BaGa2SnO6 (P4/mmm)

This crystal was derived from BaAl2HfO6 (P4/mmm; itself made from LaAlO3 by substitution) by replacing Hf by Sn, then replacing Al by Ga.

The geometry is from r2SCAN (VASP, 520 eV cutoff) under symmetry constraints. Single-point runs followed with the hybrid HSE06 (VASP). Values from PBEsol (VASP) and the machine-learned potential MACE-MPA-0 follow a separate relaxation.

Computing times, on virtual CPUs of a shared AMD EPYC server
Method | k-points | One run
r2SCAN (VASP) | 8×8×4 | 4.8 min on 1 CPU
PBEsol (VASP) | 8×8×4 | 1.9 min on 1 CPU
rSCAN (VASP) | 8×8×4 | 4.7 min on 1 CPU
MS-PBEl (VASP) | 8×8×4 | 2.3 min on 2 CPUs
HSE06 (VASP) | 8×8×4 | 20 min on 16 CPUs
MACE-MPA-0 | n/a | under 1 s on 1 CPU
One run is the wall time to compute the 10-atom cell from scratch, at fixed geometry with those k-points, plus any analysis of its bands, orbitals and charges, which differs between methods. HSE06 (VASP) takes its exact exchange from every second k-point along each axis.

A machine-learned potential finds that this structure, once disturbed, distorts and gains at least 243 meV per atom. HSE06 tends to make a metal's bands too wide and its moments too large, so a GGA is often nearer to measurement. The density of states is a broadened average over interpolated bands, and can be 20% or more from the value at the Fermi level itself.

The crystal is tetragonal (P4/mmm). Its primitive cell in POSCAR format:
BaGa2SnO6
1.0
3.902 0 0
0 3.902 0
0 0 7.63
O Ga Ba Sn
6 2 1 1
Direct
0.5 0 0.7882
0 0.5 0.7882
0 0 0
0.5 0 0.2118
0 0.5 0.2118
0 0 0.5
0 0 0.757
0 0 0.243
0.5 0.5 0.5
0.5 0.5 0

Property | r2SCAN | HSE06 | PBEsol | MACE-MPA-0
Formation energy (eV/atom) | −1.798 | n/a | −1.708 | n/a
Volume per atom (Å³) | 11.62 | n/a | 11.57 | 12.24
Density of states at E_F (states/eV per atom) | 0.30 | 0.15 | 0.39 | n/a

It has no band gap in r2SCAN, and the states at the Fermi level are mainly O p. It has none in HSE06 either.

At 0 K, MACE-MPA-0 finds it unstable, with imaginary vibration at the zone centre (down to 170i cm⁻¹).